Relaxed structures: ZrWS4

Biaxial strain was applied to ZrWS4 in the (0001) plane. Positive strain is tensile. The atoms and the rest of the lattice relaxed, so that the only stress is the imposed one.

ZrWS4 (P-6m2), -2% biaxial strain in the (0001) plane, relaxed in PBE+D3(BJ) (GPAW):
{"group": "P-6m2", "cell": {"a": 3.261, "c": 12.13}, "sites": [["S", "2h", "1/3", "2/3", 0.1362], ["S", "2i", "2/3", "1/3", 0.3734], ["W", "1d", "1/3", "2/3", 0.5], ["Zr", "1e", "2/3", "1/3", 0]]}

ZrWS4 (P-6m2), -1% biaxial strain in the (0001) plane, relaxed in PBE+D3(BJ) (GPAW):
{"group": "P-6m2", "cell": {"a": 3.295, "c": 12.092}, "sites": [["S", "2h", "1/3", "2/3", 0.1358], ["S", "2i", "2/3", "1/3", 0.3739], ["W", "1d", "1/3", "2/3", 0.5], ["Zr", "1e", "2/3", "1/3", 0]]}

ZrWS4 (P-6m2), +1% biaxial strain in the (0001) plane, relaxed in PBE+D3(BJ) (GPAW):
{"group": "P-6m2", "cell": {"a": 3.361, "c": 12.021}, "sites": [["S", "2h", "1/3", "2/3", 0.1348], ["S", "2i", "2/3", "1/3", 0.3748], ["W", "1d", "1/3", "2/3", 0.5], ["Zr", "1e", "2/3", "1/3", 0]]}

ZrWS4 (P-6m2), +2% biaxial strain in the (0001) plane, relaxed in PBE+D3(BJ) (GPAW):
{"group": "P-6m2", "cell": {"a": 3.395, "c": 11.981}, "sites": [["S", "2h", "1/3", "2/3", 0.1344], ["S", "2i", "2/3", "1/3", 0.3752], ["W", "1d", "1/3", "2/3", 0.5], ["Zr", "1e", "2/3", "1/3", 0]]}

ZrWS4 (P-6m2), +2% biaxial strain in the (0001) plane, other dimensions held, relaxed in PBE+D3(BJ) (GPAW):
{"group": "P-6m2", "cell": {"a": 3.395, "c": 12.053}, "sites": [["S", "2h", "1/3", "2/3", 0.1337], ["S", "2i", "2/3", "1/3", 0.3759], ["W", "1d", "1/3", "2/3", 0.5], ["Zr", "1e", "2/3", "1/3", 0]]}
